Computed properties of SnSiS4 (Fmm2)

This crystal was derived from SnSiO4 (C2; itself made from SiO2 by substitution) by replacing O by S.

The geometry is from PBE (VASP, 520 eV cutoff) under symmetry constraints. Single-point runs followed with mBJ (VASP). Values from the machine-learned potential MACE-MPA-0 follow a separate relaxation.

Computing times, on virtual CPUs of a shared server
Method | k-points | One run
PBE (VASP) | 4×4×4 | 3.6 min on 2 CPUs
mBJ (VASP) | 4×4×4 | 4.4 min on 4 CPUs
MACE-MPA-0 | n/a | under 1 s on 1 CPU
One run is the wall time to compute the 12-atom cell from scratch, at fixed geometry with those k-points, plus any analysis of its bands, orbitals and charges, which differs between methods.

An atom moved by 0.9 Å as the cell relaxed, so its bonds may not be those that it was built with. The formation energy's elemental references include the S8 molecule.

Property | Method and value
Band gap (eV) | PBE gives 1.71, mBJ gives 2.62
Formation energy (eV/atom) | PBE gives −0.406, MACE-MPA-0 gives −0.429
Volume per atom (Å³) | PBE gives 29.85, MACE-MPA-0 gives 29.84
Bulk modulus (GPa) | MACE-MPA-0 gives 16
Harmonic-mean electron mass (m_e) | PBE gives 0.568

In PBE the gap is indirect; the valence edge is mainly S p; the conduction edge is mainly S p and Sn s.

At 0 K, MACE-MPA-0 finds a vibration that is very soft or unstable.

The crystal is orthorhombic (Fmm2). Its primitive cell in fractional coordinates:
a, b, c = 6.151, 8.234, 8.22 Å; α, β, γ = 81.97°, 111.97°, 111.93°
S 0.2791 0 0.3645
S 0.3342 0.3456 0
S 0.9886 0.6544 0
S 0.3575 0.7603 0.7243
S 0.8729 0.2397 0.2757
S 0.6332 0.7603 0.2757
S 0.9146 0 0.6355
S 0.5972 0.2397 0.7243
Si 0.9312 0 0.3771
Si 0.5541 0 0.6229
Sn 0.9426 0.3478 0
Sn 0.5948 0.6522 0

Si has 4 S at 2.14 to 2.18 Å; Sn has 4 S at 2.42 to 2.45 Å.